Relaxed structures: Cs2PtIClBr2

In Cs2PtIClBr2, every Pt atom was replaced by Ni, Pd or Sn. Each began in the structure of Cs2PtIClBr2, and the atoms and the lattice relaxed within its symmetry.

Cs2PtIClBr2 (Pm), relaxed in r2SCAN+rVV10:
{"group": "Pm", "cell": {"a": 7.589, "b": 4.913, "c": 7.614, "beta": 97.51}, "sites": [["Br", "1b", 0.21, 0.5, 0.3017], ["Br", "1b", 0.75, 0.5, 0.2699], ["Cl", "1b", 0.7932, 0.5, 0.7191], ["Cs", "1a", 0.5197, 0, 0.5088], ["Cs", "1a", 0.97, 0, 0.0156], ["I", "1b", 0.2586, 0.5, 0.7769], ["Pt", "1b", 0.9986, 0.5, 0.5172]]}

Cs2NiIClBr2 (Pm), relaxed in PBEsol:
{"group": "Pm", "cell": {"a": 7.627, "b": 4.84, "c": 7.64, "beta": 95.99}, "sites": [["Br", "1b", 0.6876, 0.5, 0.8006], ["Br", "1b", 0.7129, 0.5, 0.2319], ["Cl", "1b", 0.2922, 0.5, 0.1948], ["Cs", "1a", 0.4908, 0, 0.4817], ["Cs", "1a", 0.9838, 0, 0.028], ["I", "1b", 0.2399, 0.5, 0.7596], ["Ni", "1b", 0.4837, 0.5, 0.0034]]}

Cs2NiIClBr2 (Pm), relaxed in r2SCAN:
{"group": "Pm", "cell": {"a": 7.796, "b": 4.893, "c": 7.797, "beta": 96.5}, "sites": [["Br", "1b", 0.6854, 0.5, 0.8029], ["Br", "1b", 0.7122, 0.5, 0.2316], ["Cl", "1b", 0.295, 0.5, 0.1924], ["Cs", "1a", 0.4915, 0, 0.482], ["Cs", "1a", 0.9842, 0, 0.0295], ["I", "1b", 0.2391, 0.5, 0.7587], ["Ni", "1b", 0.4835, 0.5, 0.0029]]}

Cs2NiIClBr2 (Pm), relaxed in r2SCAN+rVV10:
{"group": "Pm", "cell": {"a": 7.622, "b": 4.853, "c": 7.626, "beta": 97.51}, "sites": [["Br", "1b", 0.1995, 0.5, 0.3122], ["Br", "1b", 0.7613, 0.5, 0.2809], ["Cl", "1b", 0.8058, 0.5, 0.7073], ["Cs", "1a", 0.5179, 0, 0.5082], ["Cs", "1a", 0.9682, 0, 0.0149], ["I", "1b", 0.2497, 0.5, 0.7689], ["Ni", "1b", 0.9976, 0.5, 0.5167]]}

Cs2PdIClBr2 (Pm), relaxed in PBEsol:
{"group": "Pm", "cell": {"a": 7.706, "b": 4.828, "c": 7.718, "beta": 95.87}, "sites": [["Br", "1b", 0.6962, 0.5, 0.7916], ["Br", "1b", 0.722, 0.5, 0.2406], ["Cl", "1b", 0.2819, 0.5, 0.2048], ["Cs", "1a", 0.4905, 0, 0.4808], ["Cs", "1a", 0.9835, 0, 0.0274], ["I", "1b", 0.2333, 0.5, 0.7523], ["Pd", "1b", 0.4835, 0.5, 0.0025]]}

Cs2PdIClBr2 (Pm), relaxed in r2SCAN:
{"group": "Pm", "cell": {"a": 7.864, "b": 4.885, "c": 7.867, "beta": 96.41}, "sites": [["Br", "1b", 0.6936, 0.5, 0.794], ["Br", "1b", 0.7213, 0.5, 0.2401], ["Cl", "1b", 0.2844, 0.5, 0.2023], ["Cs", "1a", 0.4911, 0, 0.4803], ["Cs", "1a", 0.9837, 0, 0.0292], ["I", "1b", 0.2334, 0.5, 0.7523], ["Pd", "1b", 0.4833, 0.5, 0.0018]]}

Cs2PdIClBr2 (Pm), relaxed in r2SCAN+rVV10:
{"group": "Pm", "cell": {"a": 7.692, "b": 4.834, "c": 7.698, "beta": 97.27}, "sites": [["Br", "1b", 0.2086, 0.5, 0.3037], ["Br", "1b", 0.7529, 0.5, 0.2719], ["Cl", "1b", 0.7954, 0.5, 0.7182], ["Cs", "1a", 0.5194, 0, 0.5086], ["Cs", "1a", 0.9693, 0, 0.0158], ["I", "1b", 0.2558, 0.5, 0.7741], ["Pd", "1b", 0.9986, 0.5, 0.5169]]}

Cs2SnIClBr2 (Pm), unstable to distortion according to a learned potential, relaxed in PBEsol:
{"group": "Pm", "cell": {"a": 8.361, "b": 4.49, "c": 8.364, "beta": 95.43}, "sites": [["Br", "1b", 0.2248, 0.5, 0.2844], ["Br", "1b", 0.7463, 0.5, 0.2657], ["Cl", "1b", 0.7783, 0.5, 0.732], ["Cs", "1a", 0.5131, 0, 0.5082], ["Cs", "1a", 0.9689, 0, 0.0148], ["I", "1b", 0.267, 0.5, 0.7865], ["Sn", "1b", 0.0017, 0.5, 0.5174]]}

Cs2SnIClBr2 (Pm), unstable to distortion according to a learned potential, relaxed in r2SCAN:
{"group": "Pm", "cell": {"a": 8.503, "b": 4.569, "c": 8.514, "beta": 95.82}, "sites": [["Br", "1b", 0.2218, 0.5, 0.2875], ["Br", "1b", 0.7475, 0.5, 0.2671], ["Cl", "1b", 0.7812, 0.5, 0.7293], ["Cs", "1a", 0.5137, 0, 0.5073], ["Cs", "1a", 0.968, 0, 0.0151], ["I", "1b", 0.2661, 0.5, 0.7851], ["Sn", "1b", 0.0017, 0.5, 0.5177]]}

Cs2SnIClBr2 (Pm), unstable to distortion according to a learned potential, relaxed in r2SCAN+rVV10:
{"group": "Pm", "cell": {"a": 8.36, "b": 4.456, "c": 8.384, "beta": 96.07}, "sites": [["Br", "1b", 0.2244, 0.5, 0.2849], ["Br", "1b", 0.7434, 0.5, 0.2628], ["Cl", "1b", 0.7782, 0.5, 0.7309], ["Cs", "1a", 0.5134, 0, 0.508], ["Cs", "1a", 0.9677, 0, 0.0149], ["I", "1b", 0.2705, 0.5, 0.7899], ["Sn", "1b", 0.0022, 0.5, 0.5176]]}

Cs2NiIClBr2 (Pm), held on the lattice of Cs2PtIClBr2, relaxed in HSE06:
{"group": "Pm", "cell": {"a": 7.885, "b": 4.982, "c": 7.891, "beta": 95.72}, "sites": [["Br", "1b", 0.1963, 0.5, 0.3154], ["Br", "1b", 0.7724, 0.5, 0.292], ["Cl", "1b", 0.8079, 0.5, 0.7042], ["Cs", "1a", 0.5163, 0, 0.5086], ["Cs", "1a", 0.9739, 0, 0.0166], ["I", "1b", 0.2366, 0.5, 0.7561], ["Ni", "1b", 0.9965, 0.5, 0.5162]]}

Cs2NiIClBr2 (Pm), held on the lattice of Cs2PtIClBr2, relaxed in PBEsol:
{"group": "Pm", "cell": {"a": 7.639, "b": 4.898, "c": 7.646, "beta": 95.88}, "sites": [["Br", "1b", 0.1995, 0.5, 0.3126], ["Br", "1b", 0.7682, 0.5, 0.2876], ["Cl", "1b", 0.8049, 0.5, 0.7076], ["Cs", "1a", 0.5184, 0, 0.5092], ["Cs", "1a", 0.9727, 0, 0.0165], ["I", "1b", 0.24, 0.5, 0.7593], ["Ni", "1b", 0.9964, 0.5, 0.5163]]}

Cs2NiIClBr2 (Pm), held on the lattice of Cs2PtIClBr2, relaxed in r2SCAN:
{"group": "Pm", "cell": {"a": 7.772, "b": 4.963, "c": 7.787, "beta": 96.48}, "sites": [["Br", "1b", 0.1977, 0.5, 0.3143], ["Br", "1b", 0.7677, 0.5, 0.2875], ["Cl", "1b", 0.8069, 0.5, 0.7054], ["Cs", "1a", 0.5182, 0, 0.5084], ["Cs", "1a", 0.9709, 0, 0.0159], ["I", "1b", 0.2418, 0.5, 0.7611], ["Ni", "1b", 0.9969, 0.5, 0.5165]]}

Cs2NiIClBr2 (Pm), held on the lattice of Cs2PtIClBr2, relaxed in r2SCAN+rVV10:
{"group": "Pm", "cell": {"a": 7.588, "b": 4.911, "c": 7.613, "beta": 97.52}, "sites": [["Br", "1b", 0.2003, 0.5, 0.3118], ["Br", "1b", 0.7603, 0.5, 0.2803], ["Cl", "1b", 0.8048, 0.5, 0.7077], ["Cs", "1a", 0.5181, 0, 0.5082], ["Cs", "1a", 0.9684, 0, 0.015], ["I", "1b", 0.2506, 0.5, 0.7693], ["Ni", "1b", 0.9975, 0.5, 0.5167]]}
